Ni4AgPdSn2 (R3m)

This crystal was built from Ni4AgCuSn2 (R3m; itself made from Ni3Sn by substitution) by replacing Cu by Pd.

How was it computed?
Structure relaxed by PBEsol in the program VASP. Relaxed separately: the machine-learned potential PET-OMat-S.

Computing times, on virtual CPUs of a shared Intel Xeon server
Method | k-points | One run
PBEsol (VASP) | 9×9×9 | 2.4 min on 2 CPUs
PET-OMat-S | n/a | under 1 s on 1 CPU
One run is the wall time to compute the 8-atom cell from scratch, at fixed geometry with those k-points, plus any analysis of its bands, orbitals and charges, which differs between methods.

A machine-learned potential finds that this structure, once disturbed, distorts and gains at least 63 meV per atom. The properties listed below are for a state with no moment on Ni. The density of states is a broadened average over interpolated bands, and can be 20% or more from the value at the Fermi level itself.

What does the calculation predict?
Formation energy (eV/atom): PBEsol gives −0.086, PET-OMat-S gives −0.048
Volume per atom (Å³): PBEsol gives 14.06, PET-OMat-S gives 14.67
Density of states at E_F (states/eV per atom): PBEsol gives 0.62

It has no band gap in PBEsol, and the states at the Fermi level are mainly Ni d.

What is known of its stability?
At 0 K, PET-OMat-S finds it unstable against strain.

Where are the atoms?
Trigonal, R3m (No. 160, hexagonal axes), with a = 4.297 Å, c = 21.107 Å
Ni 3a (0, 0, 0.2492), 3a (0, 0, 0.8743), 3a (0, 0, 0.7506), 3a (0, 0, 0.3754)
Pd 3a (0, 0, 0.6272)
Ag 3a (0, 0, 0.1230)
Sn 3a (0, 0, 0.9970), 3a (0, 0, 0.5033)